Crystal record: MnReGa2Si2 (Imma)

This crystal was derived from ReGaSi (P4/nmm) by replacing 50% of the Re by Mn in an ordered pattern.

How was it computed?
We optimised the atoms and lattice with plane-wave r2SCAN in our DFT code, keeping the symmetry. We then ran the hybrid HSE06 (VASP) on the result. For comparison we relaxed it with PBEsol (our DFT code).

Computing times, on virtual CPUs of a shared Intel Xeon server
Method | k-points | One run
r2SCAN (our DFT code) | 5×5×5 | 2.5 min on 1 CPU
r2SCAN (VASP) | 5×5×5 | not given
PBEsol (our DFT code) | 5×5×5 | 73 s on 1 CPU
r2SCAN+rVV10 (VASP) | 5×5×5 | not given
HSE06 (VASP) | 3×3×3 | not given
HISS (our DFT code) | 4×4×4 | 3.1 min on 2 CPUs
One run is the wall time to compute the 12-atom cell from scratch, at fixed geometry with those k-points, plus any analysis of its bands, orbitals and charges, which differs between methods. Semilocal runs correct the energies, forces and stresses of HISS (our DFT code) for a coarse k-mesh, and a single run's time leaves them out.

The properties listed below are for a state with no moment on Mn. Spin-orbit coupling is left out of the properties listed below, though the crystal holds Re. The formation energy's elemental references include antiferromagnetic fcc Mn.

Where are the atoms?
data_MnReGa2Si2
_symmetry_space_group_name_H-M 'Imma'
_symmetry_Int_Tables_number 74
_cell_length_a 4.415
_cell_length_b 4.419
_cell_length_c 15.95
_cell_angle_alpha 90
_cell_angle_beta 90
_cell_angle_gamma 90
loop_
_atom_site_label
_atom_site_fract_x
_atom_site_fract_y
_atom_site_fract_z
Si1 0 0.75 0.0437
Si2 0 0.25 0.4594
Ga1 0 0.75 0.2056
Ga2 0 0.25 0.2956
Mn1 0 0.25 0.6119
Re1 0 0.25 0.1147

What is known of its stability?
At 0 K, r2SCAN finds no imaginary vibration at the zone centre. Its r2SCAN energy of mixing from ReGaSi and MnGaSi in the P4/nmm structure is +24 meV/atom.

What does the calculation predict?
Property | r2SCAN | HSE06 | PBEsol
Band gap (eV) | 0.63 | 1.69 | 0.26
Formation energy (eV/atom) | −0.214 | n/a | −0.344
Volume per atom (Å³) | 12.97 | n/a | 12.90
Bulk modulus (GPa) | n/a | n/a | 196
Harmonic-mean electron mass (m_e) | 0.771 | n/a | n/a

In r2SCAN the gap is indirect; the valence edge is mainly Mn d and Re d.